Monoclinic ZnCd4S2Te3 from first principles

This crystal was built from Zn5Se2Te3 (Imm2; itself made from ZnTe by substitution) by replacing 80% of the Zn by Hg in an ordered pattern, then replacing Hg by Cd, then replacing Se by S.

We optimised the atoms and lattice with plane-wave HSE06 in VASP, keeping the symmetry. For comparison we relaxed it with r2SCAN (VASP) and the machine-learned potential PET-OMat-S.

Computing times, on virtual CPUs of a shared AMD EPYC server
Method | k-points | One run
HSE06 (VASP) | 3×2×3 | 6 min on 12 CPUs
r2SCAN (VASP) | 5×4×5 | 3.7 min on 8 CPUs
HLE17 (VASP) | 5×4×5 | 7.3 min on 4 CPUs
HSE12 (VASP) | 3×2×3 | 3.4 min on 16 CPUs
PET-OMat-S | n/a | under 1 s on 1 CPU
One run is the wall time to compute the 10-atom cell from scratch, at fixed geometry with those k-points, plus any analysis of its bands, orbitals and charges, which differs between methods. Semilocal runs correct the energies, forces and stresses of HSE06 (VASP) for a coarse k-mesh, and a single run's time leaves them out.

Spin-orbit coupling is left out of the properties listed below, though the crystal holds Te. The formation energy's elemental references include the S8 molecule. The HSE06 k-mesh is coarse, which can put its gap about 0.1 eV off.

The crystal is monoclinic (Cm). Its primitive cell in JSON:
{"lattice_angstrom": [[-4.3589, 0.0, 0.0], [0.0, -0.0164, -6.1083], [2.1794, -11.1354, -3.0831]], "species": ["Cd", "Cd", "Cd", "Cd", "Zn", "S", "S", "Te", "Te", "Te"], "fractional": [[0.1124, 0.4089, 0.2249], [0.8868, 0.6425, 0.7736], [0.7136, 0.7567, 0.4272], [0.4974, 0.0264, 0.9949], [0.2905, 0.1865, 0.581], [0.7934, 0.9845, 0.5869], [0.2111, 0.5253, 0.4222], [0.9997, 0.7388, 0.9994], [0.609, 0.1269, 0.218], [0.386, 0.3536, 0.772]]}

Method | Band gap (eV) | Formation energy (eV/atom) | Volume per atom (Å³) | Bulk modulus (GPa)
HSE06 | 1.16 | −0.621 | 29.63 | n/a
r2SCAN | 0.73 | −0.623 | 29.48 | n/a
PET-OMat-S | n/a | −0.506 | 30.41 | 41

In HSE06 the gap is nearly direct. PBEsol in the program VASP disagrees on the band gap, giving 0.23 eV. The hybrid HSE12 in the program VASP disagrees on the band gap, giving 1.45 eV.

At 0 K, PET-OMat-S finds no imaginary vibration in a supercell of 80 atoms.